Computed properties of Ce3HfO8 (C2/m)

The starting structure is that of CeO2 (Fm-3m), with 1/4 of the Ce replaced by Hf in one ordered arrangement.

Method
We optimised the atoms and lattice with plane-wave PBEsol, keeping the symmetry. We then ran the hybrid HSE03 on the result. For comparison we relaxed it with the machine-learned potential MACE-MPA-0+D3(BJ) and r2SCAN.

Computing times, on virtual CPUs of a shared Intel Xeon (Granite Rapids) server
Method | k-points | One run
PBEsol | 7×7×4 | 2.1 min on 1 CPU
r2SCAN | 7×7×4 | 2.5 min on 2 CPUs
HSE03 | 4×4×2 | 3 min on 2 CPUs
MACE-MPA-0+D3(BJ) | n/a | under 1 s on 1 CPU
One run is the wall time to compute the 12-atom cell from scratch, at fixed geometry with those k-points, plus any analysis of its bands, orbitals and charges, which differs between methods.

Properties
Property | PBEsol | HSE03 | MACE-MPA-0+D3(BJ) | r2SCAN
Band gap (eV) | 1.98 | 3.36 | n/a | 2.18
Formation energy (eV/atom) | −3.470 | n/a | −3.667 | −3.682
Volume per atom (Å³) | 12.49 | n/a | 12.69 | 12.72
Bulk modulus (GPa) | 207 | n/a | 197 | n/a
Shear modulus (GPa) | 85 | n/a | 66 | n/a
Debye temperature from elasticity (K) | 467 | n/a | 415 | n/a

In PBEsol the gap is nearly direct; the valence edge is mainly O p; the conduction edge is mainly Ce f.

Stability
At 0 K, PBEsol finds no imaginary vibration at the zone centre.

Structure
data_Ce3HfO8
_symmetry_space_group_name_H-M 'C2/m'
_symmetry_Int_Tables_number 12
_cell_length_a 12.407
_cell_length_b 3.769
_cell_length_c 6.507
_cell_angle_alpha 90
_cell_angle_beta 99.9
_cell_angle_gamma 90
loop_
_atom_site_label
_atom_site_fract_x
_atom_site_fract_y
_atom_site_fract_z
O1 0.5572 0 0.1996
O2 0.3195 0 0.4392
O3 0.0596 0 0.6731
O4 0.1869 0 0.063
Ce1 0 0 0
Ce2 0.248 0 0.7461
Hf1 0 0.5 0.5

Ce has 8 O at 2.28 to 2.38 Å; Hf has 8 O at 2.19 to 2.25 Å.